CsBeCl3 (Cmc21)

The starting structure is a calculated one from the Alexandria database (agm005725959).

Method
Structure relaxed by r2SCAN in our DFT code. Also run on that structure: the hybrid HSE06 (our DFT code). Relaxed separately: PBEsol (our DFT code) and the machine-learned potential PET-OMAD-S.

Computing times, on virtual CPUs of a shared AMD EPYC server
Method | k-points | One run
r2SCAN (our DFT code) | 5×5×5 | 62 s on 1 CPU
PBEsol (our DFT code) | 5×5×5 | 33 s on 1 CPU
MS2 (VASP) | 5×5×5 | not given
DD-RSH-CAM (VASP) | 3×3×3 | not given
HSE06 (our DFT code) | 3×3×3 | 49 s on 1 CPU
HSE06+BSE (VASP) | 3×3×4 | not given
PET-OMAD-S | n/a | under 1 s on 1 CPU
One run is the wall time to compute the 10-atom cell from scratch, at fixed geometry with those k-points, plus any analysis of its bands, orbitals and charges, which differs between methods. One run of DD-RSH-CAM (VASP) leaves out the run for its permittivity. The time of a method with +BSE in its name includes its semilocal bands and screening, but not the run whose gap it borrows.

Structure
data_CsBeCl3
_symmetry_space_group_name_H-M 'Cmc21'
_symmetry_Int_Tables_number 36
_cell_length_a 7.158
_cell_length_b 13.886
_cell_length_c 5.917
_cell_angle_alpha 90
_cell_angle_beta 90
_cell_angle_gamma 90
loop_
_atom_site_label
_atom_site_fract_x
_atom_site_fract_y
_atom_site_fract_z
Be1 0 0.5723 0.0806
Cl1 0 0.5646 0.4432
Cl2 0.2353 0.361 0.4985
Cs1 0 0.1355 0.4967

Cs has 8 Cl at 3.50 to 3.73 Å; Be has 4 Cl at 1.98 to 2.15 Å.

Properties
Band gap (eV): r2SCAN gives 6.27, HSE06 gives 6.91, PBEsol gives 5.50
Formation energy (eV/atom): r2SCAN gives −1.977, PBEsol gives −1.781, PET-OMAD-S gives −1.766
Volume per atom (Å³): r2SCAN gives 29.41, PBEsol gives 28.99, PET-OMAD-S gives 29.03
Mean static permittivity: r2SCAN gives 5.2, PBEsol gives 5.5
Bulk modulus (GPa): PET-OMAD-S gives 9
Harmonic-mean electron mass (m_e): r2SCAN gives 0.440, PBEsol gives 0.429
Harmonic-mean hole mass (m_e): r2SCAN gives 2.36

In r2SCAN the gap is indirect; the valence edge is mainly Cl p; the conduction edge is mainly Cs s and Cl s. The hybrid DD-RSH-CAM in the program VASP disagrees on the band gap, giving 9.20 eV. Excitons were added by the Bethe-Salpeter equation (HSE06+BSE, in VASP), on PBEsol bands moved rigidly to the gap of HSE06. The equation's k-mesh and limited bands can put its refractive index 5% off, or 10% near the absorption edge. HSE06's gap is often 1 to 3 eV too narrow in a wide-gap crystal, and about 1 eV in a thin film, which puts the excitons too low by as much, and an index up to 15% too high. In HSE06+BSE, the mean refractive index at 589 nm is 1.76.

Stability
At 0 K, r2SCAN finds no imaginary vibration at the zone centre, though PBEsol finds almost no stiffness against one strain.